Relaxed structures: NbWCN

Hydrostatic pressure was applied to NbWCN. The atoms and the lattice relaxed at each pressure.

NbWCN (P3m1), unstable to distortion according to a learned potential, relaxed in r2SCAN (VASP):
{"group": "P3m1", "cell": {"a": 3.056, "c": 10.696}, "sites": [["C", "1a", 0, 0, 0.5056], ["C", "1c", "2/3", "1/3", 0.2468], ["N", "1a", 0, 0, 0.0007], ["N", "1b", "1/3", "2/3", 0.7497], ["Nb", "1b", "1/3", "2/3", 0.3861], ["Nb", "1c", "2/3", "1/3", 0.8742], ["W", "1b", "1/3", "2/3", 0.1261], ["W", "1c", "2/3", "1/3", 0.6108]]}

NbWCN (P3m1), unstable to distortion according to a learned potential, relaxed in PBEsol (VASP):
{"group": "P3m1", "cell": {"a": 3.025, "c": 10.696}, "sites": [["C", "1a", 0, 0, 0.5049], ["C", "1c", "2/3", "1/3", 0.2475], ["N", "1a", 0, 0, 0.0009], ["N", "1b", "1/3", "2/3", 0.7489], ["Nb", "1b", "1/3", "2/3", 0.3857], ["Nb", "1c", "2/3", "1/3", 0.8752], ["W", "1b", "1/3", "2/3", 0.125], ["W", "1c", "2/3", "1/3", 0.612]]}

NbWCN (P3m1), unstable to distortion according to a learned potential, relaxed in LAK (VASP):
{"group": "P3m1", "cell": {"a": 3.081, "c": 10.774}, "sites": [["C", "1a", 0, 0, 0.5059], ["C", "1c", "2/3", "1/3", 0.2463], ["N", "1a", 0, 0, 0.0018], ["N", "1b", "1/3", "2/3", 0.7481], ["Nb", "1b", "1/3", "2/3", 0.3866], ["Nb", "1c", "2/3", "1/3", 0.8741], ["W", "1b", "1/3", "2/3", 0.1276], ["W", "1c", "2/3", "1/3", 0.6096]]}

NbWCN (P3m1), at 3 GPa, relaxed in r2SCAN (VASP):
{"group": "P3m1", "cell": {"a": 3.044, "c": 10.68}, "sites": [["C", "1a", 0, 0, 0.5054], ["C", "1c", "2/3", "1/3", 0.247], ["N", "1a", 0, 0, 0.0008], ["N", "1b", "1/3", "2/3", 0.7492], ["Nb", "1b", "1/3", "2/3", 0.3859], ["Nb", "1c", "2/3", "1/3", 0.8744], ["W", "1b", "1/3", "2/3", 0.1261], ["W", "1c", "2/3", "1/3", 0.6112]]}

NbWCN (P3m1), at 3 GPa, relaxed in PBEsol (VASP):
{"group": "P3m1", "cell": {"a": 3.015, "c": 10.674}, "sites": [["C", "1a", 0, 0, 0.5048], ["C", "1c", "2/3", "1/3", 0.2476], ["N", "1a", 0, 0, 0.0008], ["N", "1b", "1/3", "2/3", 0.7487], ["Nb", "1b", "1/3", "2/3", 0.3856], ["Nb", "1c", "2/3", "1/3", 0.8754], ["W", "1b", "1/3", "2/3", 0.1249], ["W", "1c", "2/3", "1/3", 0.6123]]}

NbWCN (P3m1), at 6 GPa, relaxed in r2SCAN (VASP):
{"group": "P3m1", "cell": {"a": 3.033, "c": 10.663}, "sites": [["C", "1a", 0, 0, 0.5053], ["C", "1c", "2/3", "1/3", 0.2472], ["N", "1a", 0, 0, 0.0009], ["N", "1b", "1/3", "2/3", 0.7489], ["Nb", "1b", "1/3", "2/3", 0.3858], ["Nb", "1c", "2/3", "1/3", 0.8745], ["W", "1b", "1/3", "2/3", 0.126], ["W", "1c", "2/3", "1/3", 0.6115]]}

NbWCN (P3m1), at 6 GPa, relaxed in PBEsol (VASP):
{"group": "P3m1", "cell": {"a": 3.005, "c": 10.655}, "sites": [["C", "1a", 0, 0, 0.5047], ["C", "1c", "2/3", "1/3", 0.2477], ["N", "1a", 0, 0, 0.0008], ["N", "1b", "1/3", "2/3", 0.7485], ["Nb", "1b", "1/3", "2/3", 0.3855], ["Nb", "1c", "2/3", "1/3", 0.8754], ["W", "1b", "1/3", "2/3", 0.1248], ["W", "1c", "2/3", "1/3", 0.6126]]}

NbWCN (P3m1), at 9 GPa, relaxed in r2SCAN (VASP):
{"group": "P3m1", "cell": {"a": 3.023, "c": 10.647}, "sites": [["C", "1a", 0, 0, 0.5052], ["C", "1c", "2/3", "1/3", 0.2474], ["N", "1a", 0, 0, 0.0009], ["N", "1b", "1/3", "2/3", 0.7486], ["Nb", "1b", "1/3", "2/3", 0.3857], ["Nb", "1c", "2/3", "1/3", 0.8745], ["W", "1b", "1/3", "2/3", 0.126], ["W", "1c", "2/3", "1/3", 0.6118]]}

NbWCN (P3m1), at 9 GPa, relaxed in PBEsol (VASP):
{"group": "P3m1", "cell": {"a": 2.996, "c": 10.636}, "sites": [["C", "1a", 0, 0, 0.5046], ["C", "1c", "2/3", "1/3", 0.2478], ["N", "1a", 0, 0, 0.0008], ["N", "1b", "1/3", "2/3", 0.7484], ["Nb", "1b", "1/3", "2/3", 0.3854], ["Nb", "1c", "2/3", "1/3", 0.8755], ["W", "1b", "1/3", "2/3", 0.1247], ["W", "1c", "2/3", "1/3", 0.6128]]}

NbWCN (P3m1), at 12 GPa, relaxed in r2SCAN (VASP):
{"group": "P3m1", "cell": {"a": 3.013, "c": 10.63}, "sites": [["C", "1a", 0, 0, 0.505], ["C", "1c", "2/3", "1/3", 0.2475], ["N", "1a", 0, 0, 0.0009], ["N", "1b", "1/3", "2/3", 0.7483], ["Nb", "1b", "1/3", "2/3", 0.3856], ["Nb", "1c", "2/3", "1/3", 0.8746], ["W", "1b", "1/3", "2/3", 0.1259], ["W", "1c", "2/3", "1/3", 0.6121]]}

NbWCN (P3m1), at 12 GPa, relaxed in PBEsol (VASP):
{"group": "P3m1", "cell": {"a": 2.987, "c": 10.618}, "sites": [["C", "1a", 0, 0, 0.5045], ["C", "1c", "2/3", "1/3", 0.2479], ["N", "1a", 0, 0, 0.0008], ["N", "1b", "1/3", "2/3", 0.7483], ["Nb", "1b", "1/3", "2/3", 0.3853], ["Nb", "1c", "2/3", "1/3", 0.8755], ["W", "1b", "1/3", "2/3", 0.1247], ["W", "1c", "2/3", "1/3", 0.613]]}

NbWCN (P3m1), at 12 GPa, relaxed in LAK (VASP):
{"group": "P3m1", "cell": {"a": 3.034, "c": 10.708}, "sites": [["C", "1a", 0, 0, 0.5052], ["C", "1c", "2/3", "1/3", 0.2472], ["N", "1a", 0, 0, 0.002], ["N", "1b", "1/3", "2/3", 0.7466], ["Nb", "1b", "1/3", "2/3", 0.386], ["Nb", "1c", "2/3", "1/3", 0.8745], ["W", "1b", "1/3", "2/3", 0.1273], ["W", "1c", "2/3", "1/3", 0.6111]]}
